Relaxed structures: Be2ZnSe3

In Be2ZnSe3, one Se atom in 18 (site 1 of 3) was replaced by S, As or Sb. All runs used one cell of 36 atoms, in which the atoms and the lattice relaxed.

Be2ZnSe3 (Cc), relaxed in r2SCAN (VASP):
{"group": "Cc", "cell": {"a": 6.519, "b": 11.328, "c": 6.508, "beta": 109.12}, "sites": [["Be", "4a", 0.0001, 0.4168, 0.9988], ["Be", "4a", 0.498, 0.2457, 0.9983], ["Se", "4a", 0.3606, 0.4049, 0.107], ["Se", "4a", 0.3651, 0.2379, 0.6303], ["Se", "4a", 0.395, 0.0817, 0.132], ["Zn", "4a", 0.4996, 0.4137, 0.5004]]}

S substituting for Se (site 1 of 3) in Be2ZnSe3 (Cc), 1 in 18, relaxed in r2SCAN (VASP):
36
Lattice="-1.1288 -5.6454 -6.1325 -1.1231 5.6471 -6.1352 8.6205 0.0058 -6.1393" pbc="T T T"
Zn 5.305 -0.966 -15.338
Se 4.17 1.074 -14.665
Zn 7.49 -4.657 -12.267
Be 4.183 -2.796 -12.253
Be 1.084 -0.948 -12.252
Be 7.491 -0.932 -12.27
Be 7.487 2.784 -12.286
Zn 4.208 0.909 -12.247
S 3.107 -1.075 -11.62
Se 6.361 4.583 -11.622
Se 6.32 -2.671 -11.464
Se 0.053 0.917 -11.467
Se 6.517 0.929 -11.455
Se 3.099 2.951 -11.477
Zn 3.18 -0.98 -9.287
Be 3.183 -4.706 -9.21
Be -0.073 -2.773 -9.217
Be 6.419 -2.768 -9.205
Be -0.056 0.941 -9.216
Be 6.431 0.953 -9.201
Be 3.178 2.876 -9.219
Se 2.062 1.063 -8.564
Se 2.036 -2.949 -8.418
Se -1.025 -0.92 -8.389
Se 5.454 -0.914 -8.406
Se -1.215 2.686 -8.402
Se 5.274 2.706 -8.387
Se 2.239 4.724 -8.379
Be 2.118 -2.867 -6.151
Be 5.367 -0.932 -6.152
Zn 2.123 0.965 -6.143
Se 0.989 -1.076 -5.471
Se 4.408 0.941 -5.325
Se 0.988 2.963 -5.342
Zn 1.067 -0.972 -3.053
Se -0.071 1.078 -2.409

S substituting for Se (site 1 of 3) in Be2ZnSe3 (Cc), 1 in 18, relaxed in PBEsol (VASP):
36
Lattice="-1.122 -5.6121 -6.0962 -1.1162 5.613 -6.0981 8.5696 0.0054 -6.1028" pbc="T T T"
Zn 5.273 -0.963 -15.249
Se 4.145 1.07 -14.58
Be 4.16 -2.781 -12.179
Be 1.079 -0.942 -12.178
Be 7.444 -0.926 -12.197
Zn 4.18 0.904 -12.172
Be 7.446 2.763 -12.214
S 3.088 -1.072 -11.552
Se 6.322 4.55 -11.558
Se 6.28 -2.654 -11.395
Se 0.058 0.909 -11.396
Se 6.481 0.923 -11.385
Se 3.078 2.938 -11.407
Be 3.163 -4.679 -9.156
Be -0.07 -2.755 -9.163
Be 6.383 -2.751 -9.152
Zn 3.159 -0.974 -9.233
Be -0.059 0.934 -9.162
Be 3.162 2.861 -9.165
Be 6.39 0.945 -9.147
Se 2.048 1.061 -8.516
Se 2.022 -2.935 -8.367
Se 5.424 -0.908 -8.355
Se -1.209 2.665 -8.351
Se -1.015 -0.914 -8.336
Se 5.241 2.684 -8.334
Se 2.232 4.696 -8.325
Zn -1.121 -4.637 -6.091
Be 2.107 -2.852 -6.116
Be 5.332 -0.925 -6.118
Zn 2.109 0.959 -6.106
Se 0.98 -1.075 -5.44
Se 4.385 0.935 -5.291
Se 0.981 2.95 -5.308
Zn 1.064 -0.968 -3.032
Se -0.072 1.075 -2.399

As substituting for Se (site 1 of 3) in Be2ZnSe3 (Cc), 1 in 18, spin-polarized, relaxed in r2SCAN (VASP):
36
Lattice="-1.1394 -5.7011 -6.1428 -1.1405 5.6475 -6.0932 8.678 -0.0278 -6.1142" pbc="T T T"
Zn 5.323 -1.041 -15.281
Se 4.183 0.998 -14.581
Be 4.258 -2.956 -12.25
Zn 7.535 -4.742 -12.235
Be 0.961 -1.003 -12.214
Be 7.515 2.729 -12.229
Zn 4.241 0.862 -12.11
As 3.075 -1.195 -11.661
Se 6.396 4.542 -11.558
Se 6.379 -2.766 -11.439
Se 0.016 0.894 -11.439
Se 6.58 0.868 -11.422
Se 3.109 2.924 -11.43
Be 3.215 -4.768 -9.202
Be -0.085 -2.82 -9.213
Be 6.461 -2.844 -9.184
Zn 3.23 -0.933 -9.193
Be -0.078 0.917 -9.188
Be 6.5 0.907 -9.182
Be 3.195 2.868 -9.174
Se 2.059 -2.976 -8.451
Se 2.05 1.069 -8.519
Se -1.043 -0.961 -8.382
Se 5.521 -0.964 -8.379
Se -1.238 2.666 -8.371
Se 5.317 2.65 -8.379
Se 2.23 4.723 -8.346
Be 2.139 -2.898 -6.154
Be -1.138 -0.979 -6.126
Be 5.414 -0.98 -6.121
Zn 2.136 0.958 -6.092
Se 0.996 -1.105 -5.482
Se 4.444 0.876 -5.306
Se 0.939 2.939 -5.318
Zn 1.065 -0.989 -3.065
Se -0.058 1.071 -2.396

As substituting for Se (site 1 of 3) in Be2ZnSe3 (Cc), 1 in 18, spin-polarized, relaxed in PBEsol (VASP):
36
Lattice="-1.1169 -5.6449 -6.1022 -1.1166 5.6194 -6.0788 8.63 -0.0124 -6.1106" pbc="T T T"
Zn 5.32 -0.994 -15.231
Se 4.195 1.046 -14.563
Zn 7.512 -4.68 -12.197
Be 4.266 -2.896 -12.216
Be 0.99 -0.963 -12.166
Be 7.494 2.737 -12.205
Zn 4.227 0.874 -12.117
As 3.096 -1.151 -11.598
Se 6.375 4.535 -11.542
Se 6.365 -2.705 -11.406
Se 0.05 0.908 -11.378
Se 6.555 0.893 -11.397
Se 3.113 2.928 -11.394
Be 3.205 -4.706 -9.156
Be -0.056 -2.782 -9.157
Be 6.44 -2.784 -9.165
Zn 3.207 -0.946 -9.209
Be 6.458 0.914 -9.168
Be -0.05 0.928 -9.141
Be 3.196 2.857 -9.149
Se 2.063 1.071 -8.488
Se 2.052 -2.953 -8.377
Se 5.49 -0.935 -8.352
Se 5.302 2.649 -8.366
Se -1.01 -0.934 -8.336
Se -1.206 2.666 -8.337
Se 2.246 4.703 -8.321
Be 2.135 -2.87 -6.119
Be 5.378 -0.958 -6.111
Be -1.118 -0.949 -6.097
Zn 2.14 0.973 -6.077
Se 1.004 -1.081 -5.455
Se 4.431 0.894 -5.295
Se 0.949 2.938 -5.295
Zn 1.074 -0.974 -3.046
Se -0.061 1.068 -2.392

Sb substituting for Se (site 1 of 3) in Be2ZnSe3 (Cc), 1 in 18, spin-polarized, relaxed in r2SCAN (VASP):
36
Lattice="-1.1382 -5.7324 -6.1645 -1.1478 5.6794 -6.1141 8.734 -0.0348 -6.1415" pbc="T T T"
Zn 5.366 -1.055 -15.338
Se 4.227 1.01 -14.665
Zn 7.584 -4.795 -12.291
Be 4.372 -3.08 -12.346
Be 0.843 -0.994 -12.278
Be 7.562 2.731 -12.277
Zn 4.342 0.981 -12.194
Sb 3.117 -1.19 -11.694
Se 6.437 4.552 -11.599
Se 6.461 -2.802 -11.503
Se -0.01 0.913 -11.467
Se 6.659 0.864 -11.481
Se 3.121 2.96 -11.467
Be 3.249 -4.795 -9.239
Be 6.512 -2.868 -9.244
Be -0.091 -2.837 -9.239
Be -0.084 0.924 -9.212
Be 6.55 0.895 -9.242
Be 3.215 2.88 -9.206
Zn 3.245 -0.93 -9.069
Se 2.067 -3.009 -8.462
Se 2.05 1.097 -8.523
Se -1.045 -0.968 -8.415
Se 5.578 -0.981 -8.404
Se 5.366 2.636 -8.445
Se -1.246 2.685 -8.403
Se 2.228 4.751 -8.389
Be 2.144 -2.92 -6.171
Be -1.128 -0.989 -6.163
Be 5.456 -0.998 -6.137
Zn 2.158 0.985 -6.093
Se 1.012 -1.104 -5.511
Se 4.484 0.855 -5.332
Se 0.913 2.951 -5.329
Zn 1.066 -0.997 -3.09
Se -0.059 1.068 -2.408

Sb substituting for Se (site 1 of 3) in Be2ZnSe3 (Cc), 1 in 18, spin-polarized, relaxed in PBEsol (VASP):
36
Lattice="-1.1224 -5.6955 -6.1412 -1.1252 5.6357 -6.0856 8.6828 -0.0322 -6.1334" pbc="T T T"
Zn 5.357 -1.051 -15.29
Se 4.225 1.006 -14.626
Zn 7.555 -4.758 -12.259
Be 4.367 -3.063 -12.342
Be 0.849 -0.996 -12.237
Zn 4.332 0.969 -12.174
Be 7.53 2.712 -12.244
Sb 3.124 -1.196 -11.645
Se 6.415 4.518 -11.565
Se 6.427 -2.773 -11.471
Se 0.025 0.896 -11.408
Se 6.636 0.852 -11.447
Se 3.119 2.936 -11.42
Be 3.232 -4.753 -9.205
Be -0.066 -2.822 -9.193
Be 6.477 -2.837 -9.221
Be -0.066 0.912 -9.165
Be 6.516 0.875 -9.221
Be 3.212 2.856 -9.17
Zn 3.224 -0.928 -9.089
Se 2.049 1.093 -8.484
Se 2.061 -2.996 -8.413
Se -1.018 -0.965 -8.374
Se 5.548 -0.974 -8.374
Se 5.348 2.606 -8.434
Se -1.223 2.661 -8.364
Se 2.243 4.717 -8.347
Be 2.14 -2.907 -6.15
Be -1.112 -0.984 -6.139
Be 5.422 -0.987 -6.127
Zn 2.152 0.977 -6.074
Se 1.013 -1.103 -5.489
Se 4.464 0.859 -5.314
Se 0.918 2.931 -5.297
Zn 1.07 -0.991 -3.079
Se -0.055 1.06 -2.398
